Relaxed structures: In2Te

The outermost plane of In on both faces of a (110) film of In2Te was replaced by Ag, Au or Tl. The film has 18 atoms in its cell. They relaxed, at the in-plane lattice that an earlier step gave it.

A (110) film of In2Te, about 12 Å thick, relaxed in PBEsol:
18
Lattice="6.2828 0.0212 0 -0.1276 6.8259 0 0 0 24.0497" pbc="T T F"
Te 1.474 5.357 6.399
In 4.61 5.628 6.688
In 1.51 1.096 7.813
In 4.627 1.475 8.135
In 1.492 3.998 9.007
Te 4.656 4.156 9.335
Te 1.566 6.74 10.623
In 4.904 0.15 10.758
In 1.593 2.657 11.815
In 4.708 2.9 12.235
In 1.398 5.408 13.292
Te 4.608 5.643 13.427
Te 1.646 1.401 14.715
In 4.809 1.56 15.043
In 1.675 4.082 15.914
In 4.791 4.462 16.236
In 1.564 6.756 17.362
Te 4.828 0.2 17.65

A (110) film of In2Te, about 12 Å thick, with Ag for the outermost In, relaxed in PBEsol:
18
Lattice="6.2828 0.0212 0 -0.1276 6.8259 0 0 0 24.25" pbc="T T F"
Te 1.519 5.588 6.31
In 0.782 3.115 7.425
In 6.063 0.413 7.75
Ag 3.478 5.976 8.225
In 3.345 1.979 8.278
Te 5.083 4.044 9.486
Te 1.574 0.23 10.252
In 4.661 6.798 11.074
In 1.592 2.719 11.967
In 4.709 2.838 12.283
In 1.513 5.585 13.176
Te 4.728 5.328 13.998
Te 1.218 1.513 14.764
In 2.957 3.579 15.972
Ag 2.695 6.407 16.025
In 0.238 5.144 16.5
In 5.519 2.442 16.825
Te 4.655 6.796 17.94

A (110) film of In2Te, about 12 Å thick, with Au for the outermost In, relaxed in PBEsol:
18
Lattice="6.2828 0.0212 0 -0.1276 6.8259 0 0 0 24.25" pbc="T T F"
Te 2.305 5.277 6.786
In 0.504 2.34 7.421
Au 3.313 3.032 7.855
In 3.957 0.482 8.202
In 0.197 6.071 8.647
Te 5.695 3.6 9.995
Te 2.274 0.078 10.648
In 2.598 3.198 10.606
In 5.514 0.791 11.535
In 0.788 4.767 12.715
In 3.703 2.359 13.644
Te 4.028 5.479 13.603
Te 0.606 1.958 14.255
In 5.977 6.312 15.603
In 2.345 5.076 16.048
Au 2.989 2.525 16.395
In 5.797 3.217 16.829
Te 3.996 0.281 17.464

A (110) film of In2Te, about 12 Å thick, with Tl for the outermost In, relaxed in PBEsol:
18
Lattice="6.2828 0.0212 0 -0.1276 6.8259 0 0 0 24.25" pbc="T T F"
Te 1.448 5.285 6.565
Tl 4.578 5.708 6.584
In 1.487 1.036 7.911
In 4.6 1.518 8.258
In 1.475 3.945 9.135
Te 4.644 4.171 9.453
Te 1.581 6.722 10.715
In 4.925 0.171 10.877
In 1.602 2.616 11.966
In 4.699 2.941 12.284
In 1.377 5.387 13.373
Te 4.592 5.661 13.535
Te 1.657 1.387 14.797
In 4.827 1.613 15.115
In 1.702 4.04 15.992
In 4.814 4.522 16.339
Te 4.853 0.272 17.685
Tl 1.595 6.676 17.666
